Relaxed structures: LaYAl2O6

Biaxial strain was applied to LaYAl2O6 in the (10-10) plane. Positive strain is tensile. The atoms and the rest of the lattice relaxed, so that the only stress is the imposed one.

LaYAl2O6 (R32), -1% biaxial strain in the (10-10) plane, relaxed in PBEsol (VASP) (doubtful: the cells may differ in a second way, such as a distortion that only some of them made, so their differences needn't come from the stated change):
{"group": "C2", "cell": {"a": 9.053, "b": 5.256, "c": 5.22, "beta": 123.89}, "sites": [["Al", "4c", 0.2499, 0.0003, 0.7501], ["La", "2b", 0, 0.5009, 0.5], ["O", "2a", 0, 0.4495, 0], ["O", "2b", 0, 0.0351, 0.5], ["O", "4c", 0.2202, 0.7952, 0.424], ["O", "4c", 0.241, 0.7068, 0.9484], ["Y", "2a", 0, 0.0099, 0]]}

LaYAl2O6 (R32), -2% biaxial strain in the (10-10) plane, relaxed in PBEsol (VASP) (doubtful: the cells may differ in a second way, such as a distortion that only some of them made, so their differences needn't come from the stated change):
{"group": "C2", "cell": {"a": 8.987, "b": 5.203, "c": 5.191, "beta": 123.1}, "sites": [["Al", "4c", 0.2499, 0.0003, 0.7502], ["La", "2b", 0, 0.5023, 0.5], ["O", "2a", 0, 0.4509, 0], ["O", "2b", 0, 0.0348, 0.5], ["O", "4c", 0.2202, 0.7953, 0.4242], ["O", "4c", 0.2405, 0.7068, 0.948], ["Y", "2a", 0, 0.0071, 0]]}

LaYAl2O6 (R32), -3% biaxial strain in the (10-10) plane, relaxed in PBEsol (VASP) (doubtful: the cells may differ in a second way, such as a distortion that only some of them made, so their differences needn't come from the stated change):
{"group": "C2", "cell": {"a": 8.922, "b": 5.15, "c": 5.162, "beta": 122.27}, "sites": [["Al", "4c", 0.25, 0.0003, 0.7502], ["La", "2b", 0, 0.5036, 0.5], ["O", "2a", 0, 0.4533, 0], ["O", "2b", 0, 0.034, 0.5], ["O", "4c", 0.2205, 0.7958, 0.4241], ["O", "4c", 0.2407, 0.706, 0.9474], ["Y", "2a", 0, 0.0047, 0]]}

LaYAl2O6 (R32), -3% biaxial strain in the (10-10) plane, other dimensions held, relaxed in PBEsol (VASP) (doubtful: the cells may differ in a second way, such as a distortion that only some of them made, so their differences needn't come from the stated change):
{"group": "C2", "cell": {"a": 8.858, "b": 5.15, "c": 5.164, "beta": 123.34}, "sites": [["Al", "4c", 0.25, 0.5002, 0.2498], ["La", "2b", 0, 0.5019, 0.5], ["O", "2a", 0, 0.4512, 0], ["O", "2b", 0, 0.0339, 0.5], ["O", "4c", 0.2208, 0.7936, 0.4268], ["O", "4c", 0.2397, 0.71, 0.9504], ["Y", "2a", 0, 0.0053, 0]]}
